Trigonal Rb2Fe2Si2O7 from first principles

The starting structure is that of K2Mg2Si2O7 (P-31m), with Mg replaced by Fe, and K replaced by Rb.

Method
VASP relaxed the atoms and the lattice in PBE+U, with PBE PAW potentials (O, Si, Fe_pv, Rb_sv), a 520 eV cutoff, Gaussian smearing of 0.05 eV, U = 5.3 eV on Fe d and 5×5×4 k-points along the computed cell's own vectors. r2SCAN was run once at that geometry, with no U, from the same starting spins. The spins are collinear and spin–orbit coupling is left out, so no moment has an orbital part. An atom's moment is the part within a sphere round it, so the atoms' moments needn't add up to the cell's. In a test, such moments on V to Ni lay typically 0.2 to 0.4 μB from measured ordered moments. In a test, a search of spin orders like the one below ended with antiparallel spins for three in four known antiferromagnets, and with parallel ones for seven in eight ferromagnets.

Computing times, on virtual CPUs of a shared Intel Xeon server
Method | k-points | Work | Runs | Total CPU time
PBE+U (VASP) | 5×5×4 | 1 cell of 13 atoms, relaxed | 6 | 1.7 h
r2SCAN (VASP) | 5×5×4 | 1 cell of 13 atoms, fixed geometry | 1 | 9.4 min
A total includes any relaxation, mostly from another method's geometry, and further runs for band edges, spin states, other properties or references, whose cells and meshes can differ.

The PBE+U formation energy is against the pure elements, each relaxed by the same method but with no U on Fe. It includes the fitted corrections of Wang et al. (2021) that the Materials Project uses: −0.687 eV for each O and −2.256 eV for each Fe. In a test on known compounds, such values lay typically 0.05 eV per atom from measured enthalpies, and over 0.18 in one case of ten. It doesn't show whether the crystal is stable against other compounds.

Structure
The crystal is trigonal (P-31m). Its 13-atom cell in fractional coordinates:
a, b, c = 5.272, 5.272, 6.801 Å; α, β, γ = 90°, 90°, 120°
O 0 0 0.5
O 0.698 0 0.1812
O 0.302 0.302 0.1812
O 0 0.698 0.1812
O 0.302 0 0.8188
O 0.698 0.698 0.8188
O 0 0.302 0.8188
Si 0 0 0.7567
Si 0 0 0.2433
Fe 0.6667 0.3333 0
Fe 0.3333 0.6667 0
Rb 0.3333 0.6667 0.5
Rb 0.6667 0.3333 0.5

Spin moments in μB, in the same order of atoms:
PBE+U: 0.01 0.05 0.05 0.05 0.05 0.05 0.05 0.01 0.01 3.78 3.78 0.00 0.00
r2SCAN: 0.01 0.07 0.07 0.07 0.07 0.07 0.07 0.01 0.01 3.67 3.67 0.00 0.00

Results
Net spin moment of the 13-atom cell: PBE+U gives 8.00 μB, r2SCAN gives 8.00 μB
Formation energy: PBE+U gives −2.248 eV/atom
Volume: PBE+U gives 12.59 Å³ per atom

In PBE+U the state given has parallel spins, and a gap at the computed k-points. Its spins started with sizes of 5 μB on Fe. The crystal was first relaxed from a start with parallel spins, and two other patterns of signs were then tried at that geometry. The first state is the one given. The nearest other had antiparallel spins that cancel, and lay within 1 meV per atom of Fe of it, above or below. So small a difference leaves the true order open. The relaxation kept the symmetry of the atoms and their starting spins. Any distortions of under 0.02 Å were then averaged out.